Crystal record: Ca2MgNBi (P4/mmm)

This crystal was modelled from Ca2MgNSb (P4/mmm) by replacing Sb by Bi.

We optimised the atoms and lattice with plane-wave r2SCAN in our DFT code, keeping the symmetry. For comparison we relaxed it with the hybrid HSE06 (VASP), PBEsol (our DFT code) and the machine-learned potential PET-OMat-S.

Computing times, on virtual CPUs of a shared AMD EPYC server
Method | k-points | One run
r2SCAN (our DFT code) | 5×5×6 | 20 s on 1 CPU
r2SCAN (VASP) | 5×5×6 | not given
PBEsol (our DFT code) | 5×5×6 | 18 s on 1 CPU
r2SCAN+SOC (VASP) | 5×5×6 | not given
HSE06 (VASP) | 3×3×4 | not given
r2SCAN0+SOC (our DFT code) | 3×3×4 | 2.3 min on 2 CPUs
PET-OMat-S | n/a | under 1 s on 1 CPU
One run is the wall time to compute the 5-atom cell from scratch, at fixed geometry with those k-points, plus any analysis of its bands, orbitals and charges, which differs between methods. Semilocal runs correct the energies, forces and stresses of HSE06 (VASP) and r2SCAN0+SOC (our DFT code) for a coarse k-mesh, and a single run's time leaves them out.

Property | r2SCAN | HSE06 | PBEsol | PET-OMat-S
Formation energy (eV/atom) | −1.020 | −0.922 | −0.936 | −0.854
Volume per atom (Å³) | 21.23 | 21.28 | 20.79 | 21.70
Bulk modulus (GPa) | n/a | n/a | 64 | 58
Shear modulus (GPa) | n/a | n/a | 51 | 44
Debye temperature from elasticity (K) | n/a | n/a | 374 | 347
Highest TO phonon at Γ (cm⁻¹) | 407 | n/a | 411 | 398

It has no band gap in r2SCAN. It has none in HSE06 either.

At 0 K, r2SCAN finds no imaginary vibration at the zone centre.

The crystal is tetragonal (P4/mmm). Its primitive cell in JSON:
{"lattice_angstrom": [[4.9348, 0.0, 0.0], [0.0, 4.9348, 0.0], [0.0, 0.0, 4.3597]], "species": ["N", "Mg", "Ca", "Ca", "Bi"], "fractional": [[0.0, 0.0, 0.5], [0.0, 0.0, 0.0], [0.0, 0.5, 0.5], [0.5, 0.0, 0.5], [0.5, 0.5, 0.0]]}